Relaxed structures from a DFT study of Ti on Li's site in LiTaO3 (R3c)

They can include metastable forms and reference structures, such as a clean host or a free molecule. Learned potentials proposed many of the starting structures, and made any amorphous part.

A periodic cell (Li37O114Ta38Ti, charge +1, atomic moments summing to 1.7 μB), relaxed in r2SCAN:
190
Lattice="7.706 10.3812 4.6005 12.8434 -1.483 -4.6005 -5.1374 11.8642 -4.6005" pbc="T T T"
Ti 7.77 10.363 -8.979
O 6.156 10.531 -7.591
O 8.365 8.957 -7.548
O 8.622 11.69 -7.522
Li 5.13 8.893 -6.88
Li 10.287 8.887 -6.855
Li 7.703 13.37 -6.863
Ta 10.276 5.929 -6.181
Ta 2.56 10.366 -6.176
Ta 10.274 14.832 -6.182
Ta 7.709 10.398 -6.126
O 12.193 3.008 -5.226
O 9.271 4.608 -5.223
O 6.787 5.722 -5.229
O 11.921 5.723 -5.226
O 4.495 7.465 -5.233
O 9.629 7.469 -5.235
O 1.565 9.053 -5.224
O 6.705 9.054 -5.228
O 11.839 9.057 -5.228
O -0.926 10.174 -5.23
O 4.221 10.176 -5.238
O 9.36 10.189 -5.215
O 1.925 11.908 -5.226
O 7.036 11.921 -5.214
O 12.2 11.912 -5.229
O 4.133 13.506 -5.228
O 9.267 13.507 -5.229
O 6.785 14.625 -5.228
O 11.923 14.622 -5.223
O 9.633 16.363 -5.225
O 11.843 17.96 -5.227
Li 10.276 2.979 -4.573
Li 2.569 7.41 -4.57
Li 7.707 7.41 -4.569
Li 12.842 7.411 -4.573
Li 0.006 11.854 -4.576
Li 5.123 11.866 -4.558
Li 10.282 11.873 -4.562
Li 7.71 16.314 -4.571
Li 12.832 16.309 -4.575
Ta 10.21 0.04 -3.902
Ta 7.711 4.449 -3.886
Ta 12.844 4.449 -3.882
Ta -0.007 8.893 -3.877
Ta 5.129 8.895 -3.881
Ta 10.28 8.891 -3.876
Ta 2.562 13.339 -3.888
Ta -2.516 13.369 -3.895
Ta 7.706 13.356 -3.874
Ta 12.84 13.352 -3.889
Ta 15.408 17.736 -3.915
Ta 10.273 17.796 -3.882
O 8.616 -0.191 -2.922
O 5.78 1.532 -2.929
O 10.923 1.525 -2.93
O 3.571 3.124 -2.928
O 8.71 3.12 -2.93
O 13.851 3.125 -2.928
O 6.057 4.245 -2.93
O 11.195 4.237 -2.928
O 3.212 5.982 -2.931
O 8.351 5.978 -2.929
O 13.487 5.977 -2.928
O 0.998 7.575 -2.925
O 6.139 7.576 -2.93
O 11.277 7.569 -2.925
O -1.656 8.689 -2.929
O 3.484 8.691 -2.931
O 8.627 8.689 -2.93
O 13.76 8.689 -2.932
O 0.639 10.43 -2.931
O 5.778 10.43 -2.932
O 10.92 10.427 -2.926
O 16.055 10.427 -2.934
O -1.579 12.012 -2.93
O 3.57 12.025 -2.927
O 8.71 12.028 -2.927
O 13.848 12.021 -2.926
O 0.914 13.139 -2.932
O 6.059 13.146 -2.921
O 11.199 13.14 -2.928
O 16.333 13.138 -2.929
O -1.905 14.89 -2.925
O 3.215 14.874 -2.93
O 8.354 14.884 -2.925
O 13.491 14.879 -2.93
O 1.005 16.473 -2.929
O 6.142 16.471 -2.928
O 11.283 16.476 -2.928
O 16.415 16.455 -2.926
O 3.491 17.586 -2.932
O 8.63 17.591 -2.924
O 13.771 17.597 -2.931
O 10.919 19.336 -2.934
Li 7.693 1.491 -2.258
Li -0.002 5.938 -2.271
Li 5.136 5.936 -2.273
Li 10.274 5.928 -2.276
Li 15.402 5.924 -2.272
Li 2.565 10.379 -2.276
Li 7.705 10.38 -2.274
Li 12.84 10.375 -2.272
Li 0.009 14.832 -2.265
Li 5.14 14.827 -2.269
Li 10.278 14.83 -2.274
Li 15.411 14.82 -2.265
Li 7.716 19.272 -2.275
Ta 0.016 2.996 -1.613
Ta 5.147 2.977 -1.595
Ta 10.275 2.96 -1.585
Ta 2.567 7.41 -1.584
Ta 7.705 7.413 -1.586
Ta 12.846 7.412 -1.583
Ta 17.941 7.419 -1.616
Ta -0.004 11.862 -1.586
Ta 5.137 11.862 -1.585
Ta 10.277 11.861 -1.585
Ta 15.395 11.864 -1.603
Ta 2.575 16.291 -1.598
Ta 7.707 16.314 -1.581
Ta 12.848 16.316 -1.587
Ta 5.158 20.711 -1.628
O 1.91 0.052 -0.669
O 4.148 1.643 -0.622
O 1.649 2.748 -0.633
O 6.788 2.76 -0.63
O 4.491 4.499 -0.631
O 9.627 4.493 -0.63
O 1.561 6.088 -0.63
O 6.7 6.092 -0.629
O 11.841 6.087 -0.63
O 4.213 7.208 -0.628
O 9.354 7.204 -0.628
O 14.494 7.204 -0.63
O 1.921 8.946 -0.633
O 7.064 8.946 -0.634
O 12.205 8.944 -0.629
O 17.332 8.958 -0.639
O 4.131 10.541 -0.627
O 9.272 10.54 -0.63
O 14.419 10.539 -0.626
O 19.606 10.491 -0.619
O 1.645 11.658 -0.631
O 6.785 11.654 -0.631
O 11.927 11.655 -0.63
O 17.08 11.66 -0.644
O 4.496 13.396 -0.627
O 9.635 13.396 -0.628
O 14.774 13.39 -0.629
O 1.567 14.984 -0.629
O 6.707 14.991 -0.622
O 11.845 14.991 -0.627
O 4.218 16.104 -0.629
O 9.355 16.107 -0.627
O 1.916 17.83 -0.631
O 7.061 17.849 -0.63
O 4.134 19.417 -0.64
O 1.647 20.563 -0.648
Li 7.7 4.449 0.025
Li 2.567 4.453 0.029
Li 5.139 8.897 0.013
Li 10.276 8.896 0.007
Li 15.402 8.887 0.028
Li 2.573 13.345 0.023
Li 7.708 13.342 0.016
Li 12.847 13.343 0.025
Li 5.146 17.783 0.032
Ta 5.134 5.929 0.715
Ta 10.27 5.91 0.699
Ta 2.556 10.385 0.702
Ta 7.705 10.38 0.709
Ta 12.846 10.381 0.713
Ta 5.137 14.83 0.715
Ta 10.289 14.831 0.705
O 3.488 5.728 1.676
O 5.777 7.465 1.67
O 10.928 7.457 1.659
O 3.56 9.052 1.666
O 8.707 9.05 1.667
O 13.849 9.058 1.675
O 6.052 10.174 1.662
O 11.197 10.167 1.666
O 8.351 11.911 1.665
O 6.141 13.502 1.679
O 8.63 14.626 1.674
O 5.783 16.359 1.674
Li 7.705 7.408 2.287
Li 5.134 11.853 2.288
Li 10.274 11.859 2.298

A periodic cell (Li37O114Ta38Ti, charge -1), relaxed in r2SCAN:
190
Lattice="7.706 10.3812 4.6005 12.8434 -1.483 -4.6005 -5.1374 11.8642 -4.6005" pbc="T T T"
Ti 7.852 10.305 -8.818
O 6.132 10.491 -7.577
O 8.443 8.939 -7.374
O 8.581 11.788 -7.42
Li 5.136 8.886 -6.854
Li 10.326 8.878 -6.779
Li 7.685 13.414 -6.824
Ta 10.232 5.932 -6.189
Ta 2.565 10.364 -6.174
Ta 10.289 14.802 -6.202
Ta 7.745 10.428 -6.139
O 12.193 2.983 -5.208
O 9.273 4.597 -5.207
O 6.799 5.73 -5.221
O 11.931 5.707 -5.227
O 4.493 7.472 -5.228
O 9.653 7.471 -5.19
O 1.562 9.052 -5.224
O 6.684 9.078 -5.191
O 11.847 9.058 -5.214
O -0.94 10.176 -5.221
O 4.21 10.182 -5.216
O 1.922 11.907 -5.223
O 7.008 11.947 -5.154
O 12.199 11.908 -5.216
O 4.134 13.504 -5.22
O 9.26 13.537 -5.18
O 6.778 14.642 -5.215
O 11.936 14.63 -5.206
O 9.646 16.38 -5.217
O 11.857 17.982 -5.215
O 9.387 10.223 -5.148
Li 10.276 2.976 -4.561
Li 2.576 7.417 -4.561
Li 7.711 7.435 -4.579
Li 12.828 7.402 -4.573
Li -0.003 11.859 -4.567
Li 7.727 16.309 -4.566
Li 12.863 16.334 -4.562
Li 5.12 11.869 -4.538
Li 10.285 11.897 -4.543
Ta 10.232 0.015 -3.894
Ta 7.705 4.451 -3.874
Ta 12.838 4.468 -3.897
Ta -0.009 8.891 -3.873
Ta 5.159 8.901 -3.886
Ta 10.276 8.916 -3.864
Ta -2.597 13.292 -3.894
Ta 2.566 13.348 -3.878
Ta 7.692 13.338 -3.872
Ta 12.85 13.362 -3.888
Ta 10.27 17.783 -3.897
Ta 15.445 17.87 -3.946
O 8.627 -0.19 -2.913
O 5.781 1.527 -2.906
O 10.916 1.518 -2.916
O 3.583 3.121 -2.924
O 8.706 3.119 -2.92
O 13.845 3.153 -2.91
O 11.19 4.233 -2.924
O 6.066 4.253 -2.918
O 3.217 5.978 -2.919
O 8.359 5.982 -2.919
O 13.485 5.99 -2.927
O 1.004 7.571 -2.926
O 6.142 7.568 -2.914
O 11.283 7.58 -2.904
O -1.628 8.701 -2.896
O 3.486 8.684 -2.925
O 8.631 8.698 -2.907
O 13.764 8.697 -2.922
O 0.648 10.43 -2.928
O 5.776 10.432 -2.904
O 10.946 10.431 -2.886
O 16.051 10.429 -2.93
O -1.582 11.988 -2.917
O 3.574 12.022 -2.92
O 8.712 12.036 -2.898
O 13.858 12.026 -2.913
O 0.912 13.137 -2.925
O 11.204 13.14 -2.918
O 16.344 13.145 -2.908
O 6.047 13.168 -2.883
O -1.948 14.897 -2.879
O 3.214 14.863 -2.918
O 8.339 14.89 -2.903
O 13.502 14.877 -2.915
O 1.003 16.475 -2.917
O 6.132 16.471 -2.912
O 11.293 16.482 -2.926
O 16.479 16.486 -2.907
O 3.484 17.576 -2.935
O 8.629 17.591 -2.913
O 13.794 17.612 -2.93
O 10.913 19.338 -2.929
Li 0.004 5.934 -2.256
Li 5.138 5.929 -2.259
Li 10.281 5.933 -2.276
Li 15.398 5.92 -2.258
Li 2.573 10.375 -2.28
Li 7.705 10.385 -2.264
Li 12.854 10.382 -2.253
Li -0.018 14.828 -2.282
Li 10.28 14.839 -2.272
Li 15.433 14.864 -2.285
Li 7.715 19.271 -2.266
Li 7.697 1.489 -2.243
Li 5.125 14.834 -2.243
Ta 0.016 2.967 -1.584
Ta 5.135 2.958 -1.566
Ta 10.275 2.961 -1.582
Ta 2.577 7.418 -1.588
Ta 7.707 7.409 -1.58
Ta 12.84 7.414 -1.581
Ta 17.947 7.438 -1.618
Ta -0.007 11.867 -1.585
Ta 5.138 11.869 -1.577
Ta 10.287 11.865 -1.575
Ta 15.404 11.868 -1.591
Ta 2.564 16.318 -1.565
Ta 7.711 16.308 -1.578
Ta 12.87 16.342 -1.6
Ta 5.134 20.699 -1.614
O 1.918 0.047 -0.695
O 4.157 19.312 -0.677
O 1.66 20.566 -0.708
O 4.16 1.665 -0.583
O 1.656 2.741 -0.632
O 6.802 2.762 -0.626
O 4.489 4.507 -0.623
O 9.621 4.494 -0.624
O 1.567 6.088 -0.628
O 6.71 6.089 -0.616
O 11.843 6.083 -0.622
O 4.22 7.212 -0.629
O 9.357 7.205 -0.622
O 14.495 7.214 -0.627
O 1.917 8.947 -0.626
O 7.063 8.946 -0.627
O 12.21 8.951 -0.624
O 17.319 8.976 -0.646
O 4.13 10.541 -0.62
O 9.278 10.543 -0.616
O 14.425 10.544 -0.615
O 19.645 10.454 -0.568
O 17.095 11.65 -0.64
O 1.648 11.66 -0.629
O 6.79 11.657 -0.623
O 11.935 11.669 -0.609
O 4.491 13.384 -0.596
O 9.64 13.4 -0.617
O 14.776 13.385 -0.61
O 1.567 14.971 -0.621
O 6.711 14.986 -0.603
O 11.85 15.014 -0.623
O 4.223 16.082 -0.618
O 9.352 16.11 -0.609
O 1.925 17.815 -0.604
O 7.058 17.846 -0.618
Li 7.701 4.444 0.047
Li 5.137 8.897 0.014
Li 10.285 8.894 0.016
Li 15.402 8.885 0.038
Li 2.571 13.345 0.034
Li 7.717 13.342 0.035
Li 12.85 13.361 0.044
Li 2.568 4.43 0.054
Li 5.137 17.758 0.061
Ta 5.13 5.928 0.72
Ta 10.27 5.912 0.711
Ta 2.552 10.385 0.703
Ta 7.708 10.378 0.714
Ta 12.843 10.381 0.727
Ta 5.149 14.826 0.731
Ta 10.296 14.829 0.712
O 6.042 10.192 1.648
O 3.492 5.744 1.686
O 5.772 7.475 1.657
O 10.935 7.455 1.656
O 3.557 9.05 1.662
O 8.7 9.037 1.666
O 13.851 9.058 1.678
O 11.197 10.151 1.665
O 8.356 11.902 1.67
O 6.139 13.484 1.7
O 8.641 14.609 1.692
O 5.801 16.346 1.688
Li 7.681 7.393 2.312
Li 10.287 11.847 2.327
Li 5.111 11.857 2.288

A periodic cell (Li37O114Ta38Ti, atomic moments summing to 0.9 μB), relaxed in r2SCAN:
190
Lattice="7.706 10.3812 4.6005 12.8434 -1.483 -4.6005 -5.1374 11.8642 -4.6005" pbc="T T T"
Ti 7.791 10.419 -8.844
O 8.398 8.915 -7.508
O 6.093 10.519 -7.535
O 8.645 11.761 -7.433
Li 5.122 8.879 -6.853
Li 10.302 8.883 -6.836
Li 7.699 13.396 -6.825
Ta 10.276 5.926 -6.181
Ta 2.564 10.373 -6.182
Ta 7.71 10.407 -6.174
Ta 10.29 14.816 -6.194
O 12.196 3.004 -5.222
O 9.275 4.604 -5.223
O 6.788 5.726 -5.227
O 11.927 5.721 -5.229
O 4.485 7.457 -5.23
O 9.636 7.457 -5.224
O 6.686 9.047 -5.206
O 1.562 9.056 -5.226
O 11.852 9.051 -5.225
O -0.929 10.175 -5.226
O 4.209 10.178 -5.225
O 9.375 10.172 -5.2
O 1.923 11.911 -5.224
O 7.031 11.941 -5.193
O 12.203 11.91 -5.227
O 4.138 13.509 -5.225
O 9.275 13.524 -5.209
O 6.785 14.641 -5.223
O 11.935 14.625 -5.221
O 9.647 16.368 -5.229
O 11.86 17.968 -5.217
Li 10.278 2.976 -4.568
Li 2.571 7.417 -4.565
Li 7.707 7.421 -4.57
Li 12.844 7.41 -4.568
Li 0.003 11.857 -4.57
Li 5.13 11.866 -4.555
Li 10.275 11.867 -4.569
Li 7.723 16.312 -4.57
Li 12.84 16.312 -4.568
Ta 10.223 0.03 -3.891
Ta 7.712 4.452 -3.882
Ta 12.853 4.453 -3.884
Ta -0.002 8.889 -3.882
Ta 5.161 8.898 -3.896
Ta 10.269 8.913 -3.89
Ta -2.546 13.346 -3.902
Ta 2.566 13.341 -3.889
Ta 7.696 13.335 -3.886
Ta 12.842 13.352 -3.887
Ta 15.417 17.747 -3.907
Ta 10.269 17.792 -3.892
O 8.6 -0.184 -2.926
O 5.783 1.535 -2.924
O 10.927 1.525 -2.923
O 3.576 3.126 -2.923
O 8.713 3.123 -2.929
O 13.852 3.134 -2.922
O 11.199 4.24 -2.929
O 6.062 4.251 -2.929
O 3.217 5.976 -2.924
O 8.356 5.98 -2.926
O 13.491 5.982 -2.929
O 1.003 7.574 -2.924
O 6.141 7.569 -2.916
O 11.284 7.577 -2.923
O -1.652 8.686 -2.928
O 3.492 8.684 -2.927
O 8.632 8.688 -2.918
O 13.768 8.694 -2.926
O 0.643 10.427 -2.931
O 5.776 10.433 -2.918
O 10.93 10.431 -2.917
O 16.056 10.432 -2.931
O -1.579 12.006 -2.927
O 3.572 12.026 -2.924
O 8.713 12.029 -2.917
O 13.848 12.022 -2.925
O 0.918 13.14 -2.929
O 11.2 13.142 -2.926
O 16.334 13.142 -2.923
O 6.054 13.155 -2.906
O -1.905 14.91 -2.926
O 3.217 14.875 -2.925
O 8.345 14.883 -2.92
O 13.494 14.878 -2.927
O 16.419 16.444 -2.927
O 1.007 16.476 -2.923
O 6.14 16.472 -2.922
O 11.286 16.478 -2.928
O 3.495 17.585 -2.928
O 8.631 17.589 -2.924
O 13.777 17.596 -2.926
O 10.916 19.336 -2.932
Li 7.697 1.495 -2.257
Li 0.005 5.937 -2.266
Li 5.141 5.934 -2.264
Li 10.28 5.936 -2.279
Li 15.409 5.933 -2.265
Li 2.573 10.375 -2.278
Li 7.706 10.381 -2.276
Li 12.845 10.379 -2.267
Li 0.001 14.831 -2.274
Li 5.139 14.83 -2.26
Li 10.273 14.832 -2.277
Li 15.412 14.821 -2.261
Li 7.715 19.271 -2.27
Ta 0.016 2.989 -1.604
Ta 5.146 2.975 -1.582
Ta 10.28 2.966 -1.585
Ta 2.582 7.422 -1.59
Ta 7.707 7.416 -1.583
Ta 12.837 7.418 -1.59
Ta 17.967 7.424 -1.598
Ta -0.003 11.861 -1.587
Ta 5.141 11.865 -1.583
Ta 10.28 11.862 -1.584
Ta 15.4 11.867 -1.595
Ta 2.577 16.297 -1.594
Ta 7.712 16.302 -1.586
Ta 12.846 16.316 -1.584
Ta 5.152 20.72 -1.619
O 1.912 0.053 -0.669
O 4.166 1.655 -0.61
O 1.655 2.752 -0.634
O 6.799 2.766 -0.629
O 4.499 4.509 -0.627
O 9.626 4.497 -0.629
O 1.569 6.092 -0.63
O 6.709 6.094 -0.617
O 11.846 6.087 -0.626
O 4.223 7.215 -0.619
O 9.358 7.205 -0.624
O 14.494 7.207 -0.632
O 1.927 8.947 -0.625
O 7.067 8.949 -0.628
O 12.205 8.949 -0.626
O 17.338 8.966 -0.64
O 4.135 10.544 -0.621
O 9.276 10.542 -0.625
O 14.417 10.54 -0.625
O 19.615 10.483 -0.601
O 1.649 11.658 -0.63
O 6.788 11.657 -0.624
O 11.929 11.662 -0.623
O 17.073 11.663 -0.637
O 4.493 13.395 -0.617
O 9.637 13.396 -0.624
O 14.772 13.393 -0.627
O 1.572 14.987 -0.626
O 6.707 14.989 -0.614
O 11.846 14.987 -0.625
O 4.22 16.104 -0.624
O 9.358 16.107 -0.62
O 1.919 17.84 -0.633
O 7.065 17.845 -0.631
O 4.131 19.416 -0.638
O 1.665 20.622 -0.607
Li 2.576 4.45 0.037
Li 7.706 4.451 0.031
Li 5.144 8.904 0.025
Li 10.279 8.897 0.013
Li 15.406 8.889 0.028
Li 2.571 13.344 0.029
Li 7.711 13.343 0.023
Li 12.85 13.346 0.035
Li 5.15 17.783 0.034
Ta 5.139 5.937 0.721
Ta 10.277 5.915 0.701
Ta 2.564 10.384 0.707
Ta 7.711 10.382 0.716
Ta 12.847 10.385 0.718
Ta 5.139 14.826 0.72
Ta 10.289 14.83 0.709
O 3.497 5.745 1.68
O 5.793 7.471 1.684
O 10.93 7.459 1.662
O 8.71 9.047 1.666
O 3.574 9.062 1.679
O 13.842 9.058 1.677
O 6.06 10.18 1.667
O 11.198 10.171 1.67
O 8.357 11.912 1.669
O 6.139 13.497 1.686
O 8.631 14.621 1.678
O 5.79 16.354 1.677
Li 7.721 7.407 2.293
Li 5.126 11.852 2.293
Li 10.283 11.865 2.31

A periodic cell (Li37O114Ta38Ti, charge +2, atomic moments summing to 0.9 μB), relaxed in r2SCAN:
190
Lattice="7.706 10.3812 4.6005 12.8434 -1.483 -4.6005 -5.1374 11.8642 -4.6005" pbc="T T T"
Ti 7.707 10.382 -9.004
O 8.336 8.961 -7.618
O 6.161 10.547 -7.617
O 8.622 11.637 -7.618
Li 5.124 8.894 -6.886
Li 10.283 8.89 -6.886
Li 7.711 13.359 -6.886
Ta 10.295 5.929 -6.173
Ta 2.558 10.366 -6.173
Ta 10.269 14.848 -6.173
Ta 7.707 10.381 -6.133
O 12.201 3.004 -5.227
O 9.274 4.613 -5.224
O 6.787 5.721 -5.232
O 11.929 5.725 -5.222
O 4.497 7.467 -5.235
O 9.628 7.471 -5.247
O 6.712 9.048 -5.247
O 1.564 9.055 -5.221
O 11.839 9.059 -5.233
O -0.929 10.181 -5.225
O 4.227 10.176 -5.247
O 9.361 10.186 -5.249
O 1.929 11.911 -5.226
O 7.051 11.912 -5.249
O 12.205 11.916 -5.233
O 4.132 13.509 -5.231
O 9.27 13.499 -5.246
O 6.788 14.621 -5.235
O 11.921 14.623 -5.225
O 9.631 16.367 -5.223
O 11.852 17.962 -5.224
Li 10.281 2.986 -4.579
Li 2.569 7.412 -4.571
Li 7.71 7.405 -4.569
Li 12.848 7.415 -4.572
Li 0.017 11.85 -4.579
Li 5.129 11.867 -4.569
Li 10.284 11.87 -4.569
Li 7.706 16.315 -4.572
Li 12.825 16.306 -4.579
Ta 10.184 0.064 -3.913
Ta 12.851 4.447 -3.875
Ta 7.718 4.451 -3.89
Ta -0.006 8.893 -3.875
Ta 5.122 8.895 -3.88
Ta 10.285 8.886 -3.88
Ta 2.565 13.336 -3.89
Ta -2.466 13.393 -3.914
Ta 7.712 13.362 -3.879
Ta 12.836 13.356 -3.89
Ta 15.402 17.685 -3.913
Ta 10.273 17.803 -3.875
O 8.611 -0.185 -2.925
O 5.779 1.535 -2.934
O 10.925 1.527 -2.938
O 3.572 3.131 -2.933
O 8.712 3.121 -2.933
O 13.86 3.117 -2.933
O 6.057 4.244 -2.929
O 11.198 4.236 -2.931
O 3.212 5.985 -2.933
O 8.351 5.979 -2.931
O 13.489 5.976 -2.925
O 0.998 7.578 -2.922
O 6.141 7.581 -2.935
O 11.28 7.57 -2.93
O -1.662 8.686 -2.935
O 3.484 8.694 -2.931
O 8.628 8.69 -2.941
O 13.763 8.689 -2.932
O 0.638 10.432 -2.931
O 5.781 10.431 -2.942
O 10.916 10.428 -2.938
O 16.054 10.428 -2.934
O -1.571 12.022 -2.936
O 3.57 12.027 -2.929
O 8.711 12.026 -2.939
O 13.847 12.022 -2.928
O 0.915 13.142 -2.935
O 6.064 13.139 -2.937
O 11.199 13.142 -2.931
O 16.333 13.137 -2.933
O -1.897 14.883 -2.926
O 3.216 14.881 -2.93
O 8.356 14.884 -2.932
O 13.492 14.884 -2.935
O 16.406 16.449 -2.923
O 1.008 16.476 -2.932
O 6.145 16.474 -2.93
O 11.283 16.479 -2.929
O 3.494 17.589 -2.934
O 8.632 17.594 -2.924
O 13.766 17.596 -2.938
O 10.922 19.344 -2.935
Li 7.69 1.496 -2.257
Li 0 5.941 -2.274
Li 5.137 5.941 -2.274
Li 10.275 5.928 -2.278
Li 15.404 5.926 -2.274
Li 2.566 10.381 -2.278
Li 7.706 10.38 -2.28
Li 12.835 10.375 -2.274
Li 0.02 14.837 -2.257
Li 5.146 14.825 -2.274
Li 10.277 14.831 -2.278
Li 15.409 14.808 -2.257
Li 7.715 19.274 -2.274
Ta 0.033 3.011 -1.629
Ta 5.156 2.99 -1.612
Ta 10.277 2.963 -1.586
Ta 2.568 7.41 -1.581
Ta 7.707 7.417 -1.589
Ta 12.85 7.415 -1.581
Ta 17.927 7.419 -1.628
Ta -0.001 11.864 -1.586
Ta 5.141 11.862 -1.589
Ta 10.274 11.863 -1.589
Ta 15.384 11.866 -1.612
Ta 2.583 16.286 -1.612
Ta 7.704 16.317 -1.581
Ta 12.846 16.315 -1.586
Ta 5.162 20.713 -1.628
O 4.131 1.619 -0.655
O 17.084 11.666 -0.655
O 1.907 17.861 -0.656
O 1.837 0.021 -0.622
O 1.659 2.754 -0.642
O 6.779 2.757 -0.63
O 4.493 4.492 -0.626
O 9.629 4.495 -0.631
O 1.561 6.09 -0.63
O 6.699 6.098 -0.631
O 11.842 6.091 -0.63
O 4.214 7.209 -0.624
O 9.355 7.205 -0.63
O 14.498 7.204 -0.631
O 1.925 8.948 -0.631
O 7.067 8.948 -0.636
O 12.203 8.945 -0.624
O 17.339 8.959 -0.643
O 4.133 10.544 -0.629
O 9.272 10.543 -0.634
O 14.417 10.542 -0.624
O 19.616 10.479 -0.622
O 1.648 11.663 -0.631
O 6.786 11.655 -0.636
O 11.923 11.65 -0.632
O 4.503 13.399 -0.633
O 9.636 13.398 -0.631
O 14.776 13.391 -0.63
O 1.569 14.999 -0.629
O 6.707 14.994 -0.622
O 11.847 14.989 -0.63
O 4.214 16.112 -0.625
O 9.357 16.108 -0.631
O 7.065 17.852 -0.632
O 4.125 19.434 -0.641
O 1.669 20.647 -0.621
Li 2.569 4.465 0.025
Li 7.7 4.451 0.017
Li 5.143 8.9 0.006
Li 10.272 8.899 0.006
Li 15.4 8.888 0.025
Li 7.708 13.342 0.006
Li 12.847 13.339 0.016
Li 2.576 13.352 0.017
Li 5.154 17.789 0.025
Ta 5.139 5.932 0.714
Ta 10.271 5.912 0.695
Ta 2.553 10.394 0.695
Ta 7.706 10.381 0.705
Ta 12.843 10.382 0.714
Ta 5.137 14.829 0.714
Ta 10.295 14.838 0.694
O 3.492 5.724 1.677
O 5.785 7.467 1.682
O 10.923 7.459 1.67
O 3.567 9.059 1.672
O 8.713 9.057 1.662
O 13.847 9.061 1.678
O 6.056 10.173 1.661
O 11.193 10.176 1.683
O 8.351 11.917 1.66
O 6.142 13.504 1.684
O 8.63 14.629 1.67
O 5.78 16.362 1.676
Li 7.721 7.417 2.266
Li 5.134 11.851 2.27
Li 10.268 11.876 2.264

A periodic cell (Li15O48Ta16Ti, charge +3), relaxed in r2SCAN:
80
Lattice="5.1374 -8.8982 0 -5.1374 -8.8982 0 -5.1374 -2.9661 -9.201" pbc="T T T"
Li -5.167 -11.82 -9.192
Li -2.594 -7.462 -9.183
Li -7.649 -7.412 -9.186
Ta -5.136 -14.831 -8.462
Ta -2.593 -10.417 -8.437
Ta -7.729 -10.346 -8.439
Ta -5.099 -5.931 -8.44
O -4.142 -16.153 -7.481
O -6.778 -15.028 -7.481
O -1.634 -15.034 -7.519
O -4.485 -13.31 -7.484
O -6.709 -11.695 -7.521
O -4.232 -10.586 -7.489
O -1.925 -8.861 -7.522
O -7.052 -8.84 -7.495
O -4.126 -7.265 -7.495
O -4.185 -19.455 -7.435
O -1.61 -11.694 -7.433
O -4.477 -4.437 -7.444
Li -5.136 -8.89 -7.118
Li -2.536 -13.356 -6.88
Li -7.714 -13.312 -6.889
Li -0.023 -8.922 -6.88
Ta -2.609 -16.301 -6.199
Ta -5.131 -11.913 -6.205
Ta -0.002 -11.869 -6.209
Ta -2.532 -7.386 -6.203
O -3.53 -17.608 -5.167
O -3.221 -14.769 -5.215
O -6.147 -13.209 -5.216
O -1.031 -13.155 -5.184
O -3.54 -12.05 -5.164
O -5.843 -10.357 -5.185
O -0.597 -10.323 -5.186
O -3.53 -8.78 -5.19
O -6.045 -7.569 -5.186
O -0.909 -7.618 -5.207
O -3.211 -5.936 -5.168
O -3.508 -3.214 -5.178
Li 0.002 -14.736 -4.694
Li -2.486 -10.433 -4.699
Li 2.482 -10.426 -4.695
Li 0.003 -5.934 -4.511
Ta -5.136 -8.909 -4.128
Ta -2.596 -13.398 -3.9
Ta -0.032 -8.854 -3.897
Ta -2.513 -4.447 -3.903
O -1.567 -14.662 -2.876
O -4.215 -13.564 -2.897
O 0.921 -13.584 -2.917
O -1.946 -11.8 -2.924
O 1.032 -10.206 -2.916
O -1.635 -9.103 -2.871
O 0.637 -7.358 -2.903
O -1.556 -5.765 -2.895
O -1.928 -2.925 -2.881
O -1.492 -17.97 -2.728
O -4.233 -10.111 -2.739
O -4.544 -7.523 -2.723
Li 0 -11.857 -2.457
Li -2.521 -7.395 -2.285
Li 2.529 -7.382 -2.289
Li -0.008 -3.017 -2.285
Ta 0.038 -14.706 -1.615
Ta -2.485 -10.479 -1.616
Ta 2.449 -10.412 -1.613
Ta -0.001 -5.937 -1.553
Ti -5.14 -8.888 -1.264
O -0.913 -16.263 -0.612
O -0.679 -13.295 -0.579
O -3.543 -11.689 -0.578
O 1.574 -11.737 -0.583
O -0.901 -10.57 -0.58
O -3.356 -8.876 -0.621
O 1.931 -8.879 -0.582
O -1.05 -7.246 -0.608
O 1.657 -6.184 -0.601
O -3.52 -6.125 -0.576
O -0.61 -4.365 -0.612
O -0.868 -1.559 -0.621
